Relaxed structures: YPO4

In YPO4, a fraction x of the Y atoms was replaced by La. Every composition used one cell of 12 atoms with 2 of these sites, and the atoms and the lattice relaxed.

LaYP2O8 (I-4m2), relaxed in PBE (CP2K):
{"group": "I-4m2", "cell": {"a": 7.165, "c": 6.204}, "sites": [["La", "2a", 0, 0, 0], ["O", "8i", 0, 0.1744, 0.348], ["O", "8i", 0, 0.3328, 0.911], ["P", "2b", 0, 0, 0.5], ["P", "2d", 0, 0.5, 0.75], ["Y", "2c", 0, 0.5, 0.25]]}

LaPO4 (I41/amd), relaxed in PBE (CP2K):
{"group": "I4_1/amd", "origin": 2, "cell": {"a": 7.318, "c": 6.356}, "sites": [["La", "4b", 0, 0.25, 0.375], ["O", "16h", 0, 0.0818, 0.7233], ["P", "4a", 0, 0.25, 0.875]]}
